Orthorhombic CuInTe2 from first principles

The starting structure is a calculated one from the Alexandria database (agm003625259).

How was it computed?
Structure relaxed by r2SCAN in our DFT code. Also run on that structure: the hybrid HSE06 (our DFT code) and the hybrid HISS+SOC (our DFT code). Relaxed separately: PBEsol (our DFT code).

Computing times, on virtual CPUs of a shared Intel Xeon server
Method | k-points | One run
r2SCAN (our DFT code) | 6×3×5 | 1.8 min on 2 CPUs
r2SCAN (VASP) | 6×3×5 | not given
PBEsol (our DFT code) | 6×3×5 | 2.1 min on 1 CPU
r2SCAN+SOC (our DFT code) | 6×3×5 | 3.7 min on 2 CPUs
HSE06 (our DFT code) | 4×2×3 | 5.8 min on 1 CPU
HISS+SOC (our DFT code) | 4×2×3 | 13 min on 4 CPUs
One run is the wall time to compute the 8-atom cell from scratch, at fixed geometry with those k-points, plus any analysis of its bands, orbitals and charges, which differs between methods. Semilocal runs correct the energies, forces and stresses of HSE06 (our DFT code) and HISS+SOC (our DFT code) for a coarse k-mesh, and a single run's time leaves them out.

HISS is a doubly range-separated hybrid on PBE, with exact exchange only at middle range. The HSE06 k-mesh is coarse, which can put its gap about 0.1 eV off.

Where are the atoms?
The crystal is orthorhombic (Pmn21). Its primitive cell in fractional coordinates:
a, b, c = 4.426, 8.871, 6.208 Å; α, β, γ = 90°, 90°, 90°
Cu 0 0.1086 0.9998
Cu 0.5 0.8914 0.4998
In 0 0.6455 0.9661
In 0.5 0.3545 0.4661
Te 0 0.355 0.7616
Te 0.5 0.645 0.2616
Te 0 0.8988 0.7114
Te 0.5 0.1012 0.2114

In has 4 Te at 2.75 to 2.87 Å; Cu has 4 Te at 2.57 to 2.64 Å.

What does the calculation predict?
Property | r2SCAN | HSE06 | PBEsol | HISS+SOC
Band gap (eV) | 0.00 | 0.32 | 0.00 | 0.49
Formation energy (eV/atom) | −0.316 | n/a | −0.175 | n/a
Volume per atom (Å³) | 30.47 | n/a | 29.66 | n/a
Harmonic-mean electron mass (m_e) | n/a | 0.062 | n/a | 0.076
Harmonic-mean hole mass (m_e) | n/a | 0.39 | n/a | 0.16

It has no band gap in r2SCAN.

What has been measured?
A sample of this composition has been made, with a cell that fits I-42d (quoted by Xiong et al., 2025).

What is known of its stability?
At 0 K, the machine-learned potential PET-OMat-S+D3(BJ) finds no imaginary vibration in a supercell of 32 atoms.